Relaxed structures: Y3LuO6

Biaxial strain was applied to Y3LuO6 in the (0001) plane. Positive strain is tensile. The atoms and the rest of the lattice relaxed, so that the only stress is the imposed one.

Y3LuO6 (R3), +1.2% biaxial strain in the (0001) plane, relaxed in PBE (VASP):
{"group": "R3", "cell": {"a": 5.829, "c": 14.92}, "sites": [["Lu", "3a", 0, 0, 0.856], ["O", "9b", 0.0421, 0.3652, 0.9167], ["O", "9b", 0.0454, 0.6699, 0.4181], ["Y", "3a", 0, 0, 0.141], ["Y", "3a", 0, 0, 0.3589], ["Y", "3a", 0, 0, 0.6397]]}

Y3LuO6 (R3), +3.6% biaxial strain in the (0001) plane, relaxed in PBE (VASP):
{"group": "R3", "cell": {"a": 5.968, "c": 14.613}, "sites": [["Lu", "3a", 0, 0, 0.8569], ["O", "9b", 0.0434, 0.3669, 0.9168], ["O", "9b", 0.047, 0.6701, 0.4182], ["Y", "3a", 0, 0, 0.1396], ["Y", "3a", 0, 0, 0.36], ["Y", "3a", 0, 0, 0.6387]]}

Y3LuO6 (R3), +3.6% biaxial strain in the (0001) plane, other dimensions held, relaxed in PBE (VASP):
{"group": "R3", "cell": {"a": 5.968, "c": 15.093}, "sites": [["Lu", "3a", 0, 0, 0.1447], ["O", "9b", 0.0034, 0.7127, 0.2486], ["O", "9b", 0.0096, 0.3007, 0.7502], ["Y", "3a", 0, 0, 0.3594], ["Y", "3a", 0, 0, 0.6415], ["Y", "3a", 0, 0, 0.8581]]}
